Relaxed structures: PdAuBi4

Films of PdAuBi4 with (010) faces were cut to different thicknesses. Each has the bulk's composition, and bare surfaces. The in-plane lattice was held at the bulk's, and all atoms relaxed.

PdAuBi4 (P21/c), relaxed in PBEsol:
{"group": "P2_1/c", "cell": {"a": 6.815, "b": 6.807, "c": 6.808, "beta": 90.02}, "sites": [["Au", "2d", 0.5, 0, 0.5], ["Bi", "4e", 0.123, 0.135, 0.6356], ["Bi", "4e", 0.3615, 0.6266, 0.626], ["Pd", "2a", 0, 0, 0]]}

The (010) surface of PdAuBi4 (P21/c), 3.4 Å film, relaxed in r2SCAN:
6
Lattice="6.872 0.0108 0 -0.0043 6.8742 0 0 0 14.8257" pbc="T T F"
Bi 4.246 4.375 6.613
Bi 5.856 0.959 7.054
Pd 3.436 0.005 7.413
Au -0.002 3.437 7.413
Bi 1.011 5.926 7.772
Bi 2.622 2.51 8.213

The (010) surface of PdAuBi4 (P21/c), 3.4 Å film, relaxed in PBEsol:
6
Lattice="6.8082 0.0083 0 -0.0067 6.8143 0 0 0 14.8257" pbc="T T F"
Bi 4.221 4.348 6.629
Bi 5.8 0.948 7.003
Pd 3.404 0.004 7.413
Au -0.003 3.407 7.413
Bi 1.002 5.874 7.822
Bi 2.581 2.475 8.196

The (010) surface of PdAuBi4 (P21/c), 6.8 Å film, relaxed in r2SCAN:
12
Lattice="6.872 0.0108 0 -0.0043 6.8742 0 0 0 18.2308" pbc="T T F"
Bi 5.858 0.957 6.73
Bi 4.381 4.482 6.659
Au 6.776 3.424 7.637
Pd 3.521 6.819 7.698
Bi 2.551 2.458 7.963
Bi 0.95 5.957 8.093
Bi 4.386 5.962 10.138
Bi 5.987 2.463 10.268
Pd 0.085 6.814 10.533
Au 3.34 3.418 10.594
Bi 2.422 0.952 11.501
Bi 0.945 4.477 11.572

The (010) surface of PdAuBi4 (P21/c), 6.8 Å film, relaxed in PBEsol:
12
Lattice="6.8082 0.0083 0 -0.0067 6.8143 0 0 0 18.2308" pbc="T T F"
Bi 4.344 4.445 6.68
Bi 5.796 0.949 6.758
Au 6.716 3.396 7.646
Pd 3.479 6.762 7.703
Bi 2.518 2.428 7.996
Bi 0.951 5.899 8.114
Bi 4.356 5.903 10.117
Bi 5.922 2.432 10.235
Pd 0.075 6.758 10.528
Au 3.312 3.392 10.585
Bi 2.392 0.945 11.473
Bi 0.94 4.44 11.551

The (010) surface of PdAuBi4 (P21/c), 10.2 Å film, relaxed in r2SCAN:
18
Lattice="6.872 0.0108 0 -0.0043 6.8742 0 0 0 21.6359" pbc="T T F"
Bi 4.433 5.35 6.716
Bi 5.853 1.809 6.772
Au 6.843 4.283 7.682
Pd 3.578 0.777 7.93
Bi 2.584 3.315 8.079
Bi 0.976 6.819 8.203
Bi 5.927 2.434 9.963
Bi 4.433 5.998 10.012
Pd 0 0 10.818
Au 3.434 3.442 10.818
Bi 2.435 0.887 11.624
Bi 0.941 4.451 11.672
Bi 5.892 0.066 13.433
Bi 4.284 3.57 13.557
Pd 3.29 6.108 13.706
Au 0.025 2.602 13.954
Bi 2.435 1.535 14.92
Bi 1.015 5.075 14.864

The (010) surface of PdAuBi4 (P21/c), 13.6 Å film, relaxed in r2SCAN:
24
Lattice="6.872 0.0108 0 -0.0043 6.8742 0 0 0 25.041" pbc="T T F"
Bi 4.416 4.893 6.67
Bi 5.893 1.359 6.751
Au 6.852 3.862 7.59
Pd 3.578 0.332 7.828
Bi 2.568 2.864 8.084
Bi 0.99 6.372 8.243
Bi 5.788 2.002 9.94
Bi 4.477 5.579 9.954
Au 3.306 3.111 10.854
Pd 0.055 6.533 10.864
Bi 0.708 3.96 11.584
Bi 2.575 0.441 11.676
Bi 6.011 0.446 13.365
Bi 4.144 3.966 13.457
Au 6.742 3.116 14.187
Pd 3.491 6.539 14.177
Bi 2.352 1.997 15.101
Bi 1.041 5.574 15.087
Bi 4.426 6.378 16.798
Bi 6.004 2.869 16.957
Pd 0.142 0.327 17.213
Au 3.416 3.857 17.451
Bi 2.457 1.354 18.29
Bi 0.98 4.888 18.371

The (010) surface of PdAuBi4 (P21/c), 13.6 Å film, relaxed in PBEsol:
24
Lattice="6.8082 0.0083 0 -0.0067 6.8143 0 0 0 25.041" pbc="T T F"
Bi 5.825 1.381 6.725
Bi 4.358 4.984 6.721
Au 6.721 3.863 7.683
Pd 3.611 0.431 8.052
Bi 2.502 2.911 8.099
Bi 1.014 6.367 8.262
Bi 5.667 1.887 9.901
Bi 4.523 5.406 9.975
Au 3.228 3.024 10.866
Pd 0.099 6.448 10.871
Bi 0.657 3.874 11.586
Bi 2.604 0.358 11.677
Bi 6.008 0.362 13.364
Bi 4.061 3.878 13.455
Au 6.632 3.028 14.175
Pd 3.503 6.452 14.17
Bi 2.263 1.883 15.14
Bi 1.119 5.402 15.066
Bi 4.418 6.371 16.779
Bi 5.906 2.916 16.942
Pd 0.207 0.427 16.989
Au 3.317 3.859 17.358
Bi 2.421 1.377 18.316
Bi 0.954 4.98 18.32
